Computed properties of BaCuSi2 (Cmcm)

BaCuSi2 was derived from BaCuSn2 (Cmcm) by replacing Sn by Si.

Method
Our DFT code relaxed the cell in PBEsol, with our DFT code's soft PAW datasets, plane waves to 420 eV, Gaussian smearing of 0.1 eV. A copy was also relaxed with the hybrid HSE06 (our DFT code), the machine-learned potential PET-OMat-S and r2SCAN (our DFT code).

Computing times, on virtual CPUs of a shared AMD EPYC server
Method | k-points | One run
PBEsol (our DFT code) | 8×8×8 | 57 s on 1 CPU
r2SCAN (our DFT code) | 8×8×8 | 57 s on 1 CPU
HSE06 (our DFT code) | 7×7×7 | 62 s on 8 CPUs
PET-OMat-S | n/a | under 1 s on 1 CPU
One run is the wall time to compute the 8-atom cell from scratch, at fixed geometry with those k-points, plus any analysis of its bands, orbitals and charges, which differs between methods.

HSE06 tends to make a metal's bands too wide and its moments too large, so a GGA is often nearer to measurement. The density of states is a broadened average over interpolated bands, and can be 20% or more from the value at the Fermi level itself.

Properties
Formation energy (eV/atom): PBEsol gives −0.329, HSE06 gives −0.242, PET-OMat-S gives −0.255, r2SCAN gives −0.284
Volume per atom (Å³): PBEsol gives 20.47, HSE06 gives 21.36, PET-OMat-S gives 21.44, r2SCAN gives 21.36
Bulk modulus (GPa): PBEsol gives 71
Density of states at E_F (states/eV per atom): PBEsol gives 0.46, HSE06 gives 0.33, r2SCAN gives 0.42
Shear modulus (GPa): PBEsol gives 44
Debye temperature from elasticity (K): PBEsol gives 349
Highest phonon at Γ (cm⁻¹): PBEsol gives 348, HSE06 gives 372, PET-OMat-S gives 330, r2SCAN gives 354

It has no band gap in PBEsol. It has none in HSE06 either. GAM in the program VASP disagrees on the formation energy, giving 0.029 eV/atom.

Stability
At 0 K, PBEsol finds no imaginary vibration at the zone centre, though r2SCAN finds it unstable, with imaginary vibration at the zone centre (down to 98i cm⁻¹).

Structure
The crystal is orthorhombic (Cmcm). Its primitive cell in fractional coordinates:
a, b, c = 4.138, 4.513, 9.054 Å; α, β, γ = 75.57°, 90°, 90°
Cu 0.75 0.6802 0.6396
Cu 0.25 0.3198 0.3604
Si 0.75 0.5376 0.9248
Si 0.25 0.4624 0.0752
Si 0.75 0.2505 0.4989
Si 0.25 0.7495 0.5011
Ba 0.75 0.8918 0.2164
Ba 0.25 0.1082 0.7836